Crystal record: Zn3SeTe2 (C2/m)

This crystal was derived from Cd3SeTe2 (C2/m; itself made from CdTe by substitution) by replacing Cd by Zn.

Method
VASP relaxed the cell in r2SCAN, with PBE PAW potentials (Zn, Se, Te), a 450 eV cutoff, Gaussian smearing of 0.1 eV. A copy was also relaxed with PBEsol (VASP) and the machine-learned potential PET-MAD-S 1.6.

Computing times, on virtual CPUs of a shared server
Method | k-points | One run
r2SCAN (VASP) | 7×5×7 | not given
r2SCAN (GPAW) | 7×5×7 | 36 min on 8 CPUs
PBEsol (VASP) | 7×5×7 | not given
PET-MAD-S 1.6 | n/a | under 1 s on 1 CPU
One run is the wall time to compute the 12-atom cell from scratch, at fixed geometry with those k-points, plus any analysis of its bands, orbitals and charges, which differs between methods.

A machine-learned potential finds that this structure, once disturbed, distorts and gains at least 154 meV per atom. The density of states is a broadened average over interpolated bands, and can be 20% or more from the value at the Fermi level itself.

Structure
{"space_group": "C2/m (No. 12)", "abc_angstrom": [20.54, 3.911, 6.971], "angles": [90, 108.62, 90], "sites": [["Se", "4i", 0.3323, 0, 0.4774], ["Zn", "4i", 0.0848, 0, 0.2565], ["Zn", "4i", 0.2457, 0, 0.7119], ["Zn", "4i", 0.4115, 0, 0.2454], ["Te", "4i", 0.1701, 0, 0.0341], ["Te", "2b", 0, 0.5, 0], ["Te", "2c", 0, 0, 0.5]]}

Properties
Property | r2SCAN | PBEsol | PET-MAD-S 1.6
Formation energy (eV/atom) | −0.311 | −0.231 | −0.337
Volume per atom (Å³) | 22.11 | 21.30 | 22.03
Density of states within 0.4 eV of E_F (states/eV per atom) | 0.25 | 0.31 | n/a

It has no band gap in r2SCAN.

Stability
At 0 K, PET-MAD-S 1.6 finds it unstable, with imaginary vibration at the zone centre (down to 73i cm⁻¹).